Computed properties of Zn5SSe2Te2 (I-4m2)

The starting structure is that of ZnTe (F-43m), with 1/5 of the Te replaced by S and 2/5 of the Te replaced by Se in one ordered arrangement.

The geometry is from HSE06 (our DFT code, 420 eV cutoff) under symmetry constraints. Values from r2SCAN (our DFT code), the machine-learned potential PET-OMAD-S and r2SCAN+D4 (our DFT code) follow a separate relaxation.

Computing times, on virtual CPUs of a shared AMD EPYC server
Method | k-points | One run
HSE06 (our DFT code) | 6×6×6 | 57 s on 8 CPUs
r2SCAN (our DFT code) | 6×6×6 | 72 s on 1 CPU
r2SCAN+D4 (our DFT code) | 6×6×6 | 60 s on 1 CPU
HISS+SOC (our DFT code) | 4×4×4 | 5.2 min on 8 CPUs
PET-OMAD-S | n/a | under 1 s on 1 CPU
One run is the wall time to compute the 10-atom cell from scratch, at fixed geometry with those k-points, plus any analysis of its bands, orbitals and charges, which differs between methods.

Spin-orbit coupling is left out of the properties listed below, though the crystal holds Te. The formation energy's elemental references include the S8 molecule.

The crystal is tetragonal, I-4m2 (No. 119), with a = 4.134 Å, c = 28.897 Å. Its sites are S 2d (1/2, 0, 1/4); Zn 4e (0, 0, 0.2073), 4e (0, 0, 0.3884), 2a (0, 0, 0); Se 4f (0, 1/2, 0.1596); Te 4f (1/2, 0, 0.0557).

Band gap (eV): HSE06 gives 1.99, r2SCAN gives 1.59, r2SCAN+D4 gives 1.64
Formation energy (eV/atom): HSE06 gives −0.759, r2SCAN gives −0.731, PET-OMAD-S gives −0.568, r2SCAN+D4 gives −0.732
Volume per atom (Å³): HSE06 gives 24.69, r2SCAN gives 24.27, PET-OMAD-S gives 23.83, r2SCAN+D4 gives 23.98
Bulk modulus (GPa): PET-OMAD-S gives 58
Harmonic-mean electron mass (m_e): r2SCAN gives 0.128, r2SCAN+D4 gives 0.130
Harmonic-mean hole mass (m_e): r2SCAN gives 0.30, r2SCAN+D4 gives 0.30

In HSE06 the gap is direct. The force field Stillinger-Weber disagrees on the bulk modulus, giving 81 GPa. Local-orbital LDA in the program SIESTA disagrees on the band gap, giving 0.97 eV.

At 0 K, PBEsol in our DFT code finds no imaginary vibration at the zone centre.